Computed properties of Sr4Sn2SbP3 (Cm)

Sr4Sn2SbP3 was derived from Sr2ZnSb2 (Cmc21) by replacing Zn by Sn, then replacing 75% of the Sb by P in an ordered pattern.

Method
HSE06: hybrid DFT (VASP), gave the structure
r2SCAN: meta-GGA DFT (VASP), relaxed for itself

Computing times, on virtual CPUs of a shared Intel Xeon server
Method | k-points | One run
HSE06 (VASP) | 3×2×3 | not given
r2SCAN (VASP) | 5×3×5 | not given
TASK (GPAW) | 5×3×5 | 6.4 min on 4 CPUs
SOGGA11-X (VASP) | 3×2×3 | not given
One run is the wall time to compute the 10-atom cell from scratch, at fixed geometry with those k-points, plus any analysis of its bands, orbitals and charges, which differs between methods. Semilocal runs correct the energies, forces and stresses of HSE06 (VASP) for a coarse k-mesh, and a single run's time leaves them out.

Spin-orbit coupling is left out of the properties listed below, though the crystal holds Sb. The formation energy's elemental references include orthorhombic P. The HSE06 k-mesh is coarse, which can put its gap about 0.1 eV off.

Structure
data_Sr4Sn2SbP3
_symmetry_space_group_name_H-M 'Cm'
_symmetry_Int_Tables_number 8
_cell_length_a 20.745
_cell_length_b 4.137
_cell_length_c 6.831
_cell_angle_alpha 90
_cell_angle_beta 90.05
_cell_angle_gamma 90
loop_
_atom_site_label
_atom_site_fract_x
_atom_site_fract_y
_atom_site_fract_z
Sn1 0.6133 0 0.6779
Sn2 0.3974 0 0.1523
Sr1 0.9705 0 0.4919
Sr2 0.0289 0 0.9931
Sr3 0.8052 0 0.7731
Sr4 0.1856 0 0.2792
Sb1 0.812 0 0.2684
P1 0.1893 0 0.7453
P2 0.5791 0 0.311
P3 0.4187 0 0.7873

Properties
Property | Method and value
Band gap (eV) | HSE06 gives 0.73, r2SCAN gives 0.46
Formation energy (eV/atom) | HSE06 gives −0.849, r2SCAN gives −0.934
Volume per atom (Å³) | HSE06 gives 29.31, r2SCAN gives 29.48

In HSE06 the gap is indirect. SOGGA11-X typically makes a semiconductor's gap 1.6 eV too wide. The hybrid SOGGA11-X in the program VASP disagrees on the band gap, giving 2.04 eV. PBEsol in the program VASP disagrees on the band gap, giving 0.14 eV.

Stability
At 0 K, the machine-learned potential PET-OMat-S finds a vibration that is very soft or unstable. Its HSE06 energy of mixing from Sr2SnSb2 and Sr2SnP2 in the Cmc21 structure is +14 meV/atom.